Relaxed structures: Ti3NiSi4

Hydrostatic pressure was applied to Ti3NiSi4. The atoms and the lattice relaxed at each pressure.

Ti3NiSi4 (Pm), at 2.5 GPa, relaxed in PBEsol (VASP):
{"group": "Pm", "cell": {"a": 4.93, "b": 3.887, "c": 5.797, "beta": 103.66}, "sites": [["Ni", "1b", 0.4674, 0.5, 0.5937], ["Si", "1a", 0.2271, 0, 0.5004], ["Si", "1a", 0.2643, 0, 0.9454], ["Si", "1b", 0.5703, 0.5, 0.028], ["Si", "1b", 0.9467, 0.5, 0.6023], ["Ti", "1a", 0.6772, 0, 0.3256], ["Ti", "1a", 0.7472, 0, 0.821], ["Ti", "1b", 0.0999, 0.5, 0.1835]]}

Ti3NiSi4 (Pm), at 5 GPa, relaxed in PBEsol (VASP):
{"group": "Pm", "cell": {"a": 4.915, "b": 3.89, "c": 5.724, "beta": 103.97}, "sites": [["Ni", "1b", 0.4689, 0.5, 0.5909], ["Si", "1a", 0.228, 0, 0.4991], ["Si", "1a", 0.2626, 0, 0.9445], ["Si", "1b", 0.5675, 0.5, 0.0283], ["Si", "1b", 0.9514, 0.5, 0.6091], ["Ti", "1a", 0.6792, 0, 0.3259], ["Ti", "1a", 0.7446, 0, 0.8219], ["Ti", "1b", 0.0977, 0.5, 0.1803]]}

Ti3NiSi4 (Pm), at 7.5 GPa, relaxed in PBEsol (VASP):
{"group": "Pm", "cell": {"a": 4.898, "b": 3.886, "c": 5.671, "beta": 104.13}, "sites": [["Ni", "1b", 0.47, 0.5, 0.5893], ["Si", "1a", 0.2282, 0, 0.498], ["Si", "1a", 0.2616, 0, 0.944], ["Si", "1b", 0.5657, 0.5, 0.0286], ["Si", "1b", 0.9546, 0.5, 0.6134], ["Ti", "1a", 0.6803, 0, 0.3261], ["Ti", "1a", 0.7432, 0, 0.8224], ["Ti", "1b", 0.0963, 0.5, 0.1783]]}
